Relaxed structures: NaCrS2

Biaxial strain was applied to NaCrS2 in the (0001) plane. Positive strain is tensile. The atoms and the rest of the lattice relaxed, so that the only stress is the imposed one.

NaCrS2 (R-3m), spin-polarized, relaxed in PBE (SIESTA):
{"group": "R-3m", "cell": {"a": 3.594, "c": 19.486}, "sites": [["Cr", "3a", 0, 0, 0], ["Na", "3b", 0, 0, 0.5], ["S", "6c", 0, 0, 0.2673]]}

NaCrS2 (R-3m), -1% biaxial strain in the (0001) plane, spin-polarized, relaxed in PBEsol (VASP):
{"group": "R-3m", "cell": {"a": 3.501, "c": 19.388}, "sites": [["Cr", "3a", 0, 0, 0], ["Na", "3b", 0, 0, 0.5], ["S", "6c", 0, 0, 0.2675]]}

NaCrS2 (R-3m), -2% biaxial strain in the (0001) plane, spin-polarized, relaxed in PBEsol (VASP):
{"group": "R-3m", "cell": {"a": 3.466, "c": 19.54}, "sites": [["Cr", "3a", 0, 0, 0], ["Na", "3b", 0, 0, 0.5], ["S", "6c", 0, 0, 0.2673]]}

NaCrS2 (R-3m), -3% biaxial strain in the (0001) plane, spin-polarized, relaxed in PBEsol (VASP):
{"group": "R-3m", "cell": {"a": 3.431, "c": 19.694}, "sites": [["Cr", "3a", 0, 0, 0], ["Na", "3b", 0, 0, 0.5], ["S", "6c", 0, 0, 0.2671]]}

NaCrS2 (R-3m), -3% biaxial strain in the (0001) plane, spin-polarized, relaxed in r2SCAN (GPAW):
{"group": "R-3m", "cell": {"a": 3.471, "c": 19.748}, "sites": [["Cr", "3a", 0, 0, 0], ["Na", "3b", 0, 0, 0.5], ["S", "6c", 0, 0, 0.2659]]}

NaCrS2 (R-3m), -3% biaxial strain in the (0001) plane, spin-polarized, relaxed in PBE (SIESTA):
{"group": "R-3m", "cell": {"a": 3.486, "c": 19.913}, "sites": [["Cr", "3a", 0, 0, 0], ["Na", "3b", 0, 0, 0.5], ["S", "6c", 0, 0, 0.2668]]}

NaCrS2 (R-3m), -3% biaxial strain in the (0001) plane, other dimensions held, spin-polarized, relaxed in PBEsol (VASP):
{"group": "R-3m", "cell": {"a": 3.431, "c": 19.237}, "sites": [["Cr", "3a", 0, 0, 0], ["Na", "3b", 0, 0, 0.5], ["S", "6c", 0, 0, 0.2662]]}
